Crystal record: HgCuO (P21/m)

This crystal was modelled from InCuO (P21/m; itself made from Cu2O by substitution) by replacing In by Hg.

How was it computed?
The geometry is from r2SCAN (VASP, 520 eV cutoff) under symmetry constraints. Single-point runs followed with the hybrid HSE06 (VASP). Values from PBEsol (Quantum ESPRESSO) follow a separate relaxation.

Computing times, on virtual CPUs of a shared Intel Xeon server
Method | k-points | One run
r2SCAN (VASP) | 5×5×5 | not given
PBEsol (Quantum ESPRESSO) | 5×5×5 | 4.6 min on 8 CPUs
HSE06 (VASP) | 3×3×3 | not given
One run is the wall time to compute the 12-atom cell from scratch, at fixed geometry with those k-points, plus any analysis of its bands, orbitals and charges, which differs between methods.

An atom moved by 1.5 Å as the cell relaxed, so its bonds may not be those that it was built with. The cell's proportions changed by 29% as it relaxed. A machine-learned potential finds that this structure, once disturbed, distorts and gains at least 23 meV per atom. Spin-orbit coupling is left out of the properties listed below, though the crystal holds Hg.

What does the calculation predict?
Property | Method and value
Band gap (eV) | r2SCAN gives 0.43, HSE06 gives 0.83, PBEsol gives 0.00
Formation energy (eV/atom) | r2SCAN gives −0.336, PBEsol gives −0.264
Volume per atom (Å³) | r2SCAN gives 17.23, PBEsol gives 16.50

In r2SCAN the gap is nearly direct; the conduction edge is mainly Hg p and Cu p.

What is known of its stability?
At 0 K, the machine-learned potential MACE-MPA-0 finds it unstable, with imaginary vibration at the zone centre (down to 26i cm⁻¹).

Where are the atoms?
The crystal is monoclinic (P21/m). Its primitive cell in POSCAR format:
HgCuO
1.0
6.0889 0 -1.3267
0 6.4929 0
-1.7481 0 5.6092
O Cu Hg
4 4 4
Direct
0.6118 0.25 0.4595
0.2831 0.25 0.7852
0.7169 0.75 0.2148
0.3882 0.75 0.5405
0.5 0 0.5
0.5 0.5 0.5
0.948 0.25 0.6512
0.052 0.75 0.3488
0.0115 0.25 0.1797
0.5 0.5 0
0.9885 0.75 0.8203
0.5 0 0